Relaxed structures: SnGe

Biaxial strain was applied to SnGe in the (001) plane. Positive strain is tensile. Indices refer to the conventional cell of the ordered crystal (Cm). The atoms and the rest of the lattice relaxed, so that the only stress is the imposed one.

SnGe (Cm), relaxed in PBE (VASP):
{"group": "Cm", "cell": {"a": 6.175, "b": 5.616, "c": 11.076, "beta": 90.39}, "sites": [["Ge", "2a", 0.1922, 0.5, 0.2338], ["Ge", "2a", 0.2221, 0.5, 0.7134], ["Ge", "2a", 0.2511, 0, 0.2322], ["Ge", "2a", 0.4824, 0.5, 0.4221], ["Sn", "2a", 0.1665, 0, 0.7065], ["Sn", "2a", 0.4718, 0.5, 0.0231], ["Sn", "2a", 0.4757, 0, 0.9284], ["Sn", "2a", 0.4881, 0, 0.4904]]}

SnGe (Cm), -1% biaxial strain in the (001) plane, relaxed in PBE (VASP):
{"group": "Cm", "cell": {"a": 6.113, "b": 5.56, "c": 11.194, "beta": 90.36}, "sites": [["Ge", "2a", 0.0184, 0, 0.5791], ["Ge", "2a", 0.2479, 0.5, 0.7674], ["Ge", "2a", 0.2777, 0, 0.2868], ["Ge", "2a", 0.307, 0, 0.766], ["Sn", "2a", 0.0126, 0.5, 0.5086], ["Sn", "2a", 0.0256, 0.5, 0.0733], ["Sn", "2a", 0.0289, 0, 0.975], ["Sn", "2a", 0.3319, 0.5, 0.2939]]}

SnGe (Cm), -0.5% biaxial strain in the (001) plane, relaxed in PBE (VASP):
{"group": "Cm", "cell": {"a": 6.143, "b": 5.588, "c": 11.134, "beta": 90.37}, "sites": [["Ge", "2a", 0.1926, 0.5, 0.2339], ["Ge", "2a", 0.2222, 0.5, 0.7132], ["Ge", "2a", 0.2515, 0, 0.2324], ["Ge", "2a", 0.482, 0.5, 0.4215], ["Sn", "2a", 0.1673, 0, 0.7064], ["Sn", "2a", 0.4714, 0.5, 0.024], ["Sn", "2a", 0.4752, 0, 0.9276], ["Sn", "2a", 0.4877, 0, 0.4909]]}

SnGe (Cm), +0.5% biaxial strain in the (001) plane, relaxed in PBE (VASP):
{"group": "Cm", "cell": {"a": 6.205, "b": 5.644, "c": 11.027, "beta": 90.37}, "sites": [["Ge", "2a", 0.1921, 0.5, 0.2342], ["Ge", "2a", 0.2216, 0.5, 0.7134], ["Ge", "2a", 0.251, 0, 0.2315], ["Ge", "2a", 0.484, 0.5, 0.4225], ["Sn", "2a", 0.1653, 0, 0.7068], ["Sn", "2a", 0.4717, 0.5, 0.0222], ["Sn", "2a", 0.4762, 0, 0.9293], ["Sn", "2a", 0.4882, 0, 0.49]]}

SnGe (Cm), +1% biaxial strain in the (001) plane, relaxed in PBE (VASP):
{"group": "Cm", "cell": {"a": 6.236, "b": 5.672, "c": 10.973, "beta": 90.4}, "sites": [["Ge", "2a", 0.1918, 0.5, 0.2341], ["Ge", "2a", 0.2213, 0.5, 0.7139], ["Ge", "2a", 0.2507, 0, 0.2314], ["Ge", "2a", 0.4848, 0.5, 0.4232], ["Sn", "2a", 0.1641, 0, 0.7064], ["Sn", "2a", 0.4718, 0.5, 0.0214], ["Sn", "2a", 0.476, 0, 0.9302], ["Sn", "2a", 0.4894, 0, 0.4895]]}

SnGe (Cm), +1% biaxial strain in the (001) plane, other dimensions held, relaxed in PBE (VASP):
{"group": "Cm", "cell": {"a": 6.236, "b": 5.672, "c": 11.08, "beta": 90.4}, "sites": [["Ge", "2a", 0.1919, 0.5, 0.2345], ["Ge", "2a", 0.2214, 0.5, 0.713], ["Ge", "2a", 0.2509, 0, 0.2321], ["Ge", "2a", 0.4841, 0.5, 0.4222], ["Sn", "2a", 0.1647, 0, 0.7068], ["Sn", "2a", 0.4722, 0.5, 0.0227], ["Sn", "2a", 0.4769, 0, 0.9287], ["Sn", "2a", 0.4878, 0, 0.49]]}
